Relaxed structures: TaIr3

In TaIr3, every Ta atom was replaced by Zr or Nb. Each began in the structure of TaIr3, and the atoms and the lattice relaxed within its symmetry.

TaIr3 (Pm-3m), relaxed in LDA (GPAW):
{"group": "Pm-3m", "cell": {"a": 3.856}, "sites": [["Ir", "3c", 0, 0.5, 0.5], ["Ta", "1a", 0, 0, 0]]}

TaIr3 (Pm-3m), relaxed in SCAN (VASP):
{"group": "Pm-3m", "cell": {"a": 3.851}, "sites": [["Ir", "3c", 0, 0.5, 0.5], ["Ta", "1a", 0, 0, 0]]}

TaIr3 (Pm-3m), relaxed in optB88-vdW (CP2K):
{"group": "Pm-3m", "cell": {"a": 3.922}, "sites": [["Ir", "3c", 0, 0.5, 0.5], ["Ta", "1a", 0, 0, 0]]}

ZrIr3 (Pm-3m), relaxed in LDA (GPAW):
{"group": "Pm-3m", "cell": {"a": 3.902}, "sites": [["Ir", "3c", 0, 0.5, 0.5], ["Zr", "1a", 0, 0, 0]]}

NbIr3 (Pm-3m), relaxed in SCAN (VASP):
{"group": "Pm-3m", "cell": {"a": 3.854}, "sites": [["Ir", "3c", 0, 0.5, 0.5], ["Nb", "1a", 0, 0, 0]]}

ZrIr3 (Pm-3m), held on the lattice of TaIr3, relaxed in PBEsol (Quantum ESPRESSO):
{"group": "Pm-3m", "cell": {"a": 3.882}, "sites": [["Ir", "3c", 0, 0.5, 0.5], ["Zr", "1a", 0, 0, 0]]}

ZrIr3 (Pm-3m), held on the lattice of TaIr3, relaxed in LDA (GPAW):
{"group": "Pm-3m", "cell": {"a": 3.856}, "sites": [["Ir", "3c", 0, 0.5, 0.5], ["Zr", "1a", 0, 0, 0]]}

ZrIr3 (Pm-3m), held on the lattice of TaIr3, relaxed in SCAN (VASP):
{"group": "Pm-3m", "cell": {"a": 3.851}, "sites": [["Ir", "3c", 0, 0.5, 0.5], ["Zr", "1a", 0, 0, 0]]}

ZrIr3 (Pm-3m), held on the lattice of TaIr3, relaxed in optB88-vdW (CP2K):
{"group": "Pm-3m", "cell": {"a": 3.922}, "sites": [["Ir", "3c", 0, 0.5, 0.5], ["Zr", "1a", 0, 0, 0]]}
